Li6Mn2GeF18 (P321)

The starting structure is that of Na2GeF6 (P321), with the Ge on one of its sites replaced by Mn, and Na replaced by Li.

VASP relaxed the atoms and the lattice in PBE+U, with PBE PAW potentials (Li_sv, F, Mn_pv, Ge_d), a 520 eV cutoff, Gaussian smearing of 0.05 eV, U = 3.9 eV on Mn d and 3×3×5 k-points along the computed cell's own vectors. r2SCAN was run once at that geometry, with no U, from the same starting spins. The spins are collinear and spin–orbit coupling is left out, so no moment has an orbital part. An atom's moment is the part within a sphere round it, so the atoms' moments needn't add up to the cell's. In a test, such moments on V to Ni lay typically 0.2 to 0.4 μB from measured ordered moments. In a test, a search of spin orders like the one below ended with antiparallel spins for three in four known antiferromagnets, and with parallel ones for seven in eight ferromagnets.

Computing times, on virtual CPUs of a shared server
Method | k-points | Work | Runs | Total CPU time
PBE+U (VASP) | 3×3×5 | 1 cell of 27 atoms, relaxed | 3 | 56 min
r2SCAN (VASP) | 3×3×5 | 1 cell of 27 atoms, fixed geometry | 1 | 50 min
A total includes any relaxation, mostly from another method's geometry, and further runs for band edges, spin states, other properties or references, whose cells and meshes can differ.

The PBE+U formation energy is against the pure elements, each relaxed by the same method but with no U on Mn. It includes the fitted corrections of Wang et al. (2021) that the Materials Project uses: −0.462 eV for each F and −1.668 eV for each Mn. In a test on known compounds, such values lay typically 0.05 eV per atom from measured enthalpies, and over 0.18 in one case of ten. It doesn't show whether the crystal is stable against other compounds.

Net spin moment of the 27-atom cell: PBE+U gives 6.00 μB, r2SCAN gives 6.00 μB
Formation energy: PBE+U gives −2.937 eV/atom
Volume: PBE+U gives 10.94 Å³ per atom

In PBE+U the state given has parallel spins, and a gap at the computed k-points. Its spins started with sizes of 5 μB on Mn. The crystal was first relaxed from a start with parallel spins, and one other pattern of signs was then tried at that geometry. The first state is the one given. The other had antiparallel spins that cancel, and lay within 1 meV per atom of Mn of it, above or below. So small a difference leaves the true order open. The relaxation kept the symmetry of the atoms and their starting spins. Any distortions of under 0.02 Å were then averaged out.

The crystal is trigonal (P321). Its 27-atom cell in JSON:
{"lattice_angstrom": [[8.5349, 0.0, 0.0], [-4.2674, 7.3914, 0.0], [0.0, 0.0, 4.6826]], "species": ["Li", "Li", "Li", "Li", "Li", "Li", "F", "F", "F", "F", "F", "F", "F", "F", "F", "F", "F", "F", "F", "F", "F", "F", "F", "F", "Mn", "Mn", "Ge"], "fractional": [[0.633, 0.633, 0.5], [0.0, 0.367, 0.5], [0.367, 0.0, 0.5], [0.2982, 0.2982, 0.0], [0.0, 0.7018, 0.0], [0.7018, 0.0, 0.0], [0.0968, 0.2049, 0.7196], [0.7951, 0.8919, 0.7196], [0.1081, 0.9032, 0.7196], [0.8919, 0.7951, 0.2804], [0.9032, 0.1081, 0.2804], [0.2049, 0.0968, 0.2804], [0.5495, 0.4218, 0.235], [0.5782, 0.1278, 0.235], [0.8722, 0.4505, 0.235], [0.4603, 0.2235, 0.7919], [0.7765, 0.2368, 0.7919], [0.7632, 0.5397, 0.7919], [0.2368, 0.7765, 0.2081], [0.5397, 0.7632, 0.2081], [0.2235, 0.4603, 0.2081], [0.4218, 0.5495, 0.765], [0.4505, 0.8722, 0.765], [0.1278, 0.5782, 0.765], [0.6667, 0.3333, 0.0133], [0.3333, 0.6667, 0.9867], [0.0, 0.0, 0.5]]}

Spin moments in μB, in the same order of atoms:
PBE+U: 0.00 0.00 0.00 0.00 0.00 0.00 0.00 0.00 0.00 0.00 0.00 0.00 0.00 0.00 0.00 0.00 0.00 0.00 0.00 0.00 0.00 0.00 0.00 0.00 2.97 2.97 0.00
r2SCAN: 0.00 0.00 0.00 0.00 0.00 0.00 0.00 0.00 0.00 0.00 0.00 0.00 0.02 0.02 0.02 0.02 0.02 0.02 0.02 0.02 0.02 0.02 0.02 0.02 2.82 2.82 0.00